La2HfN (Immm)

La2HfN was modelled from Sc2ZrN (Immm) by replacing Zr by Hf, then replacing Sc by La.

Method
The geometry is from r2SCAN (our DFT code, 500 eV cutoff) under symmetry constraints. Values from the hybrid HSE06 (our DFT code), PBEsol (our DFT code) and the machine-learned potential PET-OMat-S follow a separate relaxation.

Computing times, on virtual CPUs of a shared Intel Xeon server
Method | k-points | One run
r2SCAN (our DFT code) | 12×12×12 | 4.4 min on 4 CPUs
PBEsol (our DFT code) | 12×12×12 | 3.9 min on 1 CPU
v2-sregTM (VASP) | 12×12×12 | not given
r2SCAN+D3(BJ) (our DFT code) | 12×12×12 | 2.3 min on 2 CPUs
HSE06 (our DFT code) | 10×10×10 | 1.9 min on 12 CPUs
PET-OMat-S | n/a | under 1 s on 1 CPU
One run is the wall time to compute the 4-atom cell from scratch, at fixed geometry with those k-points, plus any analysis of its bands, orbitals and charges, which differs between methods.

The cell's proportions changed by 25% as it relaxed. The Fermi velocity is from interpolated bands, which at times puts it 10 to 20% too low. HSE06 tends to make a metal's bands too wide and its moments too large, so a GGA is often nearer to measurement. The density of states is a broadened average over interpolated bands, and can be 20% or more from the value at the Fermi level itself.

Structure
The crystal is orthorhombic (Immm). Its primitive cell in extended XYZ format, in Å:
4
Lattice="0 -3.7643 0 -4.3502 0 0 2.1751 1.8822 -6.3494" pbc="T T T"
N -2.175 0 0
La -2.175 -1.882 -1.768
La 0 0 -4.582
Hf 0 0 0

Properties
Property | r2SCAN | HSE06 | PBEsol | PET-OMat-S
Formation energy (eV/atom) | −0.795 | −0.763 | −0.733 | −0.703
Volume per atom (Å³) | 25.99 | 26.21 | 24.50 | 25.81
Bulk modulus (GPa) | n/a | 59 | 48 | 46
Density of states at E_F (states/eV per atom) | 0.72 | 0.49 | 0.98 | n/a
Shear modulus (GPa) | n/a | 33 | 26 | 26
Debye temperature from elasticity (K) | n/a | 236 | 207 | 208
Highest phonon at Γ (cm⁻¹) | 471 | 478 | 483 | 477
Mean Fermi velocity (10⁵ m/s) | 3.4 | 4.5 | 3.0 | n/a

It has no band gap in r2SCAN, and the states at the Fermi level are mainly La d and Hf d. It has none in HSE06 either.

Stability
At 0 K, r2SCAN finds no imaginary vibration at the zone centre, though PET-OMat-S finds it unstable, with imaginary vibration in a supercell of 16 atoms (down to 25i cm⁻¹).